Relaxed structures: Zn2GaAl3O8

Biaxial strain was applied to Zn2GaAl3O8 in the (001) plane. Positive strain is tensile. Indices refer to the conventional cell of the ordered crystal (Cm). The atoms and the rest of the lattice relaxed, so that the only stress is the imposed one.

Zn2GaAl3O8 (Cm), -1.5% biaxial strain in the (001) plane, relaxed in PBE (VASP):
{"group": "Cm", "cell": {"a": 17.089, "b": 3.071, "c": 5.489, "beta": 95.23}, "sites": [["Al", "2a", 0.0074, 0, 0.0061], ["Al", "2a", 0.0075, 0.5, 0.5046], ["Al", "2a", 0.1761, 0, 0.3942], ["Ga", "2a", 0.178, 0.5, 0.8912], ["O", "2a", 0.0583, 0.5, 0.8537], ["O", "2a", 0.0608, 0, 0.3574], ["O", "2a", 0.1741, 0, 0.0729], ["O", "2a", 0.1742, 0.5, 0.5533], ["O", "2a", 0.2891, 0, 0.4245], ["O", "2a", 0.2942, 0.5, 0.9232], ["O", "2a", 0.4522, 0.5, 0.648], ["O", "2a", 0.4529, 0, 0.1526], ["Zn", "2a", 0.3375, 0.5, 0.6046], ["Zn", "2a", 0.3376, 0, 0.1136]]}

Zn2GaAl3O8 (Cm), -0.75% biaxial strain in the (001) plane, relaxed in PBE (VASP):
{"group": "Cm", "cell": {"a": 17.219, "b": 3.095, "c": 5.444, "beta": 95.59}, "sites": [["Al", "2a", 0.0073, 0, 0.0044], ["Al", "2a", 0.0074, 0.5, 0.5032], ["Al", "2a", 0.1761, 0, 0.3938], ["Ga", "2a", 0.1781, 0.5, 0.8909], ["O", "2a", 0.0583, 0.5, 0.8526], ["O", "2a", 0.0608, 0, 0.3562], ["O", "2a", 0.1741, 0, 0.0702], ["O", "2a", 0.1742, 0.5, 0.5504], ["O", "2a", 0.2889, 0, 0.428], ["O", "2a", 0.294, 0.5, 0.9268], ["O", "2a", 0.4522, 0.5, 0.6485], ["O", "2a", 0.4529, 0, 0.1528], ["Zn", "2a", 0.3377, 0.5, 0.6066], ["Zn", "2a", 0.3379, 0, 0.1157]]}

Zn2GaAl3O8 (Cm), +0.75% biaxial strain in the (001) plane, relaxed in PBE (VASP):
{"group": "Cm", "cell": {"a": 17.479, "b": 3.141, "c": 5.361, "beta": 96.31}, "sites": [["Al", "2a", 0.3238, 0.5, 0.6071], ["Al", "2a", 0.4926, 0, 0.4988], ["Al", "2a", 0.4927, 0.5, 0.9981], ["Ga", "2a", 0.3215, 0, 0.1098], ["O", "2a", 0.0473, 0.5, 0.847], ["O", "2a", 0.048, 0, 0.3509], ["O", "2a", 0.2063, 0, 0.0664], ["O", "2a", 0.2114, 0.5, 0.5654], ["O", "2a", 0.3258, 0, 0.4554], ["O", "2a", 0.326, 0.5, 0.9355], ["O", "2a", 0.4393, 0.5, 0.6458], ["O", "2a", 0.4417, 0, 0.1492], ["Zn", "2a", 0.1616, 0.5, 0.8804], ["Zn", "2a", 0.162, 0, 0.3899]]}

Zn2GaAl3O8 (Cm), +1.5% biaxial strain in the (001) plane, relaxed in PBE (VASP):
{"group": "Cm", "cell": {"a": 17.609, "b": 3.165, "c": 5.323, "beta": 96.66}, "sites": [["Al", "2a", 0.3238, 0.5, 0.6077], ["Al", "2a", 0.4927, 0, 0.4996], ["Al", "2a", 0.4927, 0.5, 0.9991], ["Ga", "2a", 0.3213, 0, 0.1102], ["O", "2a", 0.0474, 0.5, 0.8469], ["O", "2a", 0.0481, 0, 0.3507], ["O", "2a", 0.2064, 0, 0.0631], ["O", "2a", 0.2115, 0.5, 0.5623], ["O", "2a", 0.3258, 0, 0.4584], ["O", "2a", 0.3261, 0.5, 0.9384], ["O", "2a", 0.4393, 0.5, 0.6467], ["O", "2a", 0.4418, 0, 0.1499], ["Zn", "2a", 0.1613, 0.5, 0.8787], ["Zn", "2a", 0.1619, 0, 0.3885]]}

Zn2GaAl3O8 (Cm), +1.5% biaxial strain in the (001) plane, other dimensions held, relaxed in PBE (VASP):
{"group": "Cm", "cell": {"a": 17.609, "b": 3.165, "c": 5.402, "beta": 96.04}, "sites": [["Al", "2a", 0.3237, 0.5, 0.6075], ["Al", "2a", 0.4927, 0, 0.498], ["Al", "2a", 0.4928, 0.5, 0.9971], ["Ga", "2a", 0.3217, 0, 0.1102], ["O", "2a", 0.0472, 0.5, 0.8454], ["O", "2a", 0.0479, 0, 0.3492], ["O", "2a", 0.2063, 0, 0.0672], ["O", "2a", 0.2112, 0.5, 0.5662], ["O", "2a", 0.3256, 0, 0.4557], ["O", "2a", 0.3257, 0.5, 0.9355], ["O", "2a", 0.4394, 0.5, 0.6457], ["O", "2a", 0.4418, 0, 0.149], ["Zn", "2a", 0.1618, 0.5, 0.8823], ["Zn", "2a", 0.1622, 0, 0.391]]}
